Relaxed structures: TiV2NbO8

In TiV2NbO8, one O atom in 16 (site 4 of 8) was replaced by F or S. All runs used one cell of 24 atoms, in which the atoms and the lattice relaxed.

TiV2NbO8 (Pm), spin-polarized, relaxed in r2SCAN:
{"group": "Pm", "cell": {"a": 6.063, "b": 3.881, "c": 8.649, "beta": 90.07}, "sites": [["Nb", "1b", 0.0025, 0.5, 0.8669], ["O", "1a", 0.0002, 0, 0.9191], ["O", "1a", 0.2468, 0, 0.2544], ["O", "1a", 0.5002, 0, 0.5841], ["O", "1a", 0.7468, 0, 0.2542], ["O", "1b", 0.2551, 0.5, 0.749], ["O", "1b", 0.497, 0.5, 0.4071], ["O", "1b", 0.7583, 0.5, 0.74], ["O", "1b", 0.9965, 0.5, 0.0935], ["Ti", "1b", 0.5022, 0.5, 0.6211], ["V", "1a", 0.4974, 0, 0.3607], ["V", "1a", 0.997, 0, 0.1498]]}

F substituting for O (site 4 of 8) in TiV2NbO8 (Pm), 1 in 16, spin-polarized, relaxed in r2SCAN:
24
Lattice="-6.1553 -3.8792 -0.014 6.1551 -3.8789 -0.0117 0.0014 -3.8507 8.8015" pbc="T T T"
O -0.003 -3.88 0.466
Nb 0.001 -2.044 1.237
Nb 0.001 -5.736 1.3
F 0.001 -7.742 1.731
O -1.547 -2.156 2.237
O 1.556 -2.155 2.224
O -1.547 -5.548 2.266
O 1.556 -5.549 2.253
Ti -3.087 -5.789 3.286
Ti 3.087 -5.789 3.288
O -3.326 -3.855 3.607
O 3.322 -3.855 3.61
O -3.067 -5.799 5.127
O 3.057 -5.799 5.128
V -2.98 -7.739 5.501
V 2.969 -7.739 5.502
O -1.517 -3.833 6.25
O 1.505 -3.832 6.249
O -1.519 -7.786 6.535
O 1.506 -7.785 6.533
V -0.006 -3.817 7.089
V -0.006 -8.185 7.36
O -0.005 -10 8.153
O -0.004 -5.173 8.333

F substituting for O (site 4 of 8) in TiV2NbO8 (Pm), 1 in 16, spin-polarized, relaxed in PBEsol:
24
Lattice="-6.0682 -3.8569 -0.0314 6.0683 -3.857 -0.0302 0.0007 -3.7881 8.8559" pbc="T T T"
O -0.003 -3.825 0.454
Nb 0.001 -5.671 1.24
Nb 0.001 -1.998 1.24
F 0.002 -7.663 1.661
O -1.517 -5.494 2.248
O 1.527 -5.494 2.235
O 1.547 -2.118 2.247
O -1.537 -2.119 2.26
Ti -3.033 -5.739 3.295
Ti 3.034 -5.739 3.296
O -3.284 -3.817 3.632
O 3.281 -3.817 3.634
O -3.001 -5.756 5.158
O 2.989 -5.756 5.158
V -2.936 -7.688 5.496
V 2.925 -7.688 5.496
O -1.509 -3.786 6.283
O 1.495 -3.786 6.28
O -1.503 -7.76 6.555
O 1.49 -7.76 6.552
V -0.006 -3.759 7.139
V -0.006 -8.113 7.421
O -0.005 -9.92 8.169
O -0.006 -5.081 8.369

S substituting for O (site 4 of 8) in TiV2NbO8 (Pm), 1 in 16, spin-polarized, relaxed in PBEsol (doubtful):
24
Lattice="-5.6893 -3.7016 0.0528 5.6893 -3.7016 -0.0528 -0.0634 -3.7016 9.1472" pbc="T T T"
S 4.031 -3.702 0.532
O -0.241 -3.702 0.635
Nb -0.072 -5.638 1.164
Nb -0.072 -1.765 1.164
O 1.491 -5.794 2.085
O -4.198 -5.311 2.138
O -1.273 -5.349 2.656
O -1.273 -2.054 2.656
Ti 2.841 -5.577 3.402
Ti -2.848 -5.528 3.455
O 2.549 -3.702 3.823
O -3.164 -3.702 3.98
O 3.045 -5.542 5.323
O -2.644 -5.563 5.375
V -2.818 -7.403 5.834
V 2.891 -7.403 5.8
O 1.505 -7.403 6.808
O -1.289 -3.702 6.752
O -4.178 -7.403 6.854
O -1.36 -7.403 6.907
V 0.059 -7.403 7.865
V 0.041 -3.702 7.889
O 0.263 -9.27 8.361
O 0.263 -5.537 8.361
